Crystal record: WV2S6 (C2/m)

The starting structure is a calculated one from the Alexandria database (agm005757203).

VASP relaxed the cell in r2SCAN+rVV10, with PBE PAW potentials (S, V_sv, W_sv), a 500 eV cutoff, Gaussian smearing of 0.1 eV.

Computing times, on virtual CPUs of a shared Intel Xeon server
Method | k-points | One run
r2SCAN+rVV10 (VASP) | 10×5×10 | not given
HLE17 (VASP) | 10×5×10 | not given
PBEsol+DMFT (w2dynamics) | 12×6×12 | 25 min on 8 CPUs
One run is the wall time to compute the 9-atom cell from scratch, at fixed geometry with those k-points, plus any analysis of its bands, orbitals and charges, which differs between methods. DMFT's k-points and times are for primitive cells, which can have fewer atoms, and one run covers its bands and all the iterations of its loop.

The formation energy's elemental references include the S8 molecule. The density of states is a broadened average over interpolated bands, and can be 20% or more from the value at the Fermi level itself.

{"space_group": "C2/m (No. 12)", "abc_angstrom": [15.13, 3.195, 7.075], "angles": [90, 110.66, 90], "sites": [["S", "4i", 0.17, 0, 0.0818], ["S", "4i", 0.1734, 0, 0.5615], ["S", "4i", 0.4963, 0, 0.2538], ["V", "4i", 0.6529, 0, 0.302], ["W", "2a", 0, 0, 0]]}

Method | Formation energy (eV/atom) | Volume per atom (Å³) | Density of states at E_F (states/eV per atom)
r2SCAN+rVV10 | −0.955 | 17.78 | 0.38

It has no band gap in r2SCAN+rVV10, and the states at the Fermi level are mainly V d and S p. Dynamical mean-field theory (PBEsol+DMFT in w2dynamics; U = 4.9 eV and J = 0.64 eV on V d; a static U of 3 eV on S p) describes the paramagnet at 600 K. Such results depend on U and J, and some true Mott insulators stay metals. The paramagnet is a Fermi liquid. It has a mass enhancement of 1.2 and no large unscreened d moment.